La6CuPdAl6Si4 (P-62m)

La6CuPdAl6Si4 was modelled from La3CuAl3Si2 (P-62m) by replacing 50% of the Cu by Au in an ordered pattern, then replacing Au by Pd.

Structure relaxed by r2SCAN in the program VASP. Relaxed separately: PBEsol (VASP) and the machine-learned potential PET-MAD-S 1.6.

Computing times, on virtual CPUs of a shared Intel Xeon server
Method | k-points | One run
r2SCAN (VASP) | 5×5×4 | not given
r2SCAN (GPAW) | 5×5×4 | 34 min on 8 CPUs
PBEsol (VASP) | 5×5×4 | not given
PET-MAD-S 1.6 | n/a | under 1 s on 1 CPU
One run is the wall time to compute the 18-atom cell from scratch, at fixed geometry with those k-points, plus any analysis of its bands, orbitals and charges, which differs between methods.

The density of states is a broadened average over interpolated bands, and can be 20% or more from the value at the Fermi level itself.

Hexagonal, P-62m (No. 189), with a = 7.224 Å, c = 8.850 Å
Al 6i (0, 0.2264, 0.250)
Si 4h (1/3, 2/3, 0.251)
Pd 1a (0, 0, 0)
Cu 1b (0, 0, 1/2)
La 3f (0, 0.5875, 0), 3g (0, 0.5911, 1/2)

At 0 K, PET-MAD-S 1.6 finds no imaginary vibration at the zone centre.

Property | Method and value
Formation energy (eV/atom) | r2SCAN gives −0.657, PBEsol gives −0.640, PET-MAD-S 1.6 gives −0.665
Volume per atom (Å³) | r2SCAN gives 22.22, PBEsol gives 21.45, PET-MAD-S 1.6 gives 22.30
Bulk modulus (GPa) | PET-MAD-S 1.6 gives 66
Density of states within 0.4 eV of E_F (states/eV per atom) | r2SCAN gives 0.47, PBEsol gives 0.50

It has no band gap in r2SCAN.